Relaxed structures: WO2

In WO2, every O atom was replaced by S or Se. Each began in the structure of WO2, and the atoms and the lattice relaxed within its symmetry.

WSe2 (P42/mnm), unstable to distortion according to a learned potential, relaxed in PBEsol (VASP):
{"group": "P4_2/mnm", "cell": {"a": 6.156, "c": 3.314}, "sites": [["Se", "4g", 0.2153, 0.7847, 0], ["W", "2b", 0, 0, 0.5]]}
